Relaxed structures: TaNbMo12

Biaxial strain was applied to TaNbMo12 in the (0001) plane. Positive strain is tensile. The atoms and the rest of the lattice relaxed, so that the only stress is the imposed one.

TaNbMo12 (R-3), -0.75% biaxial strain in the (0001) plane, relaxed in r2SCAN:
{"group": "R-3", "cell": {"a": 11.759, "c": 5.546}, "sites": [["Mo", "18f", 0.0477, 0.2393, 0.6674], ["Mo", "18f", 0.048, 0.2402, 0.1664], ["Nb", "3b", 0, 0, 0.5], ["Ta", "3a", 0, 0, 0]]}

TaNbMo12 (R-3), -0.75% biaxial strain in the (0001) plane, relaxed in PBEsol:
{"group": "R-3", "cell": {"a": 11.685, "c": 5.501}, "sites": [["Mo", "18f", 0.0478, 0.8084, 0.6671], ["Mo", "18f", 0.048, 0.8079, 0.1662], ["Nb", "3b", 0, 0, 0.5], ["Ta", "3a", 0, 0, 0]]}

TaNbMo12 (R-3), +0.75% biaxial strain in the (0001) plane, relaxed in r2SCAN:
{"group": "R-3", "cell": {"a": 11.936, "c": 5.463}, "sites": [["Mo", "18f", 0.0477, 0.8083, 0.6675], ["Mo", "18f", 0.048, 0.8079, 0.1665], ["Nb", "3b", 0, 0, 0.5], ["Ta", "3a", 0, 0, 0]]}

TaNbMo12 (R-3), +0.75% biaxial strain in the (0001) plane, relaxed in PBEsol:
{"group": "R-3", "cell": {"a": 11.862, "c": 5.419}, "sites": [["Mo", "18f", 0.0478, 0.2394, 0.6671], ["Mo", "18f", 0.048, 0.2401, 0.1663], ["Nb", "3b", 0, 0, 0.5], ["Ta", "3a", 0, 0, 0]]}

TaNbMo12 (R-3), +1.5% biaxial strain in the (0001) plane, relaxed in r2SCAN:
{"group": "R-3", "cell": {"a": 12.025, "c": 5.424}, "sites": [["Mo", "18f", 0.0477, 0.8083, 0.6676], ["Mo", "18f", 0.048, 0.8079, 0.1666], ["Nb", "3b", 0, 0, 0.5], ["Ta", "3a", 0, 0, 0]]}

TaNbMo12 (R-3), +1.5% biaxial strain in the (0001) plane, relaxed in PBEsol:
{"group": "R-3", "cell": {"a": 11.95, "c": 5.382}, "sites": [["Mo", "18f", 0.0478, 0.8083, 0.6671], ["Mo", "18f", 0.048, 0.8079, 0.1664], ["Nb", "3b", 0, 0, 0.5], ["Ta", "3a", 0, 0, 0]]}

TaNbMo12 (R-3), +1.5% biaxial strain in the (0001) plane, other dimensions held, relaxed in r2SCAN:
{"group": "R-3", "cell": {"a": 12.025, "c": 5.503}, "sites": [["Mo", "18f", 0.0477, 0.8083, 0.6676], ["Mo", "18f", 0.048, 0.8078, 0.1665], ["Nb", "3b", 0, 0, 0.5], ["Ta", "3a", 0, 0, 0]]}

TaNbMo12 (R-3), +1.5% biaxial strain in the (0001) plane, other dimensions held, relaxed in PBEsol:
{"group": "R-3", "cell": {"a": 11.95, "c": 5.459}, "sites": [["Mo", "18f", 0.0478, 0.2395, 0.6672], ["Mo", "18f", 0.048, 0.2401, 0.1663], ["Nb", "3b", 0, 0, 0.5], ["Ta", "3a", 0, 0, 0]]}
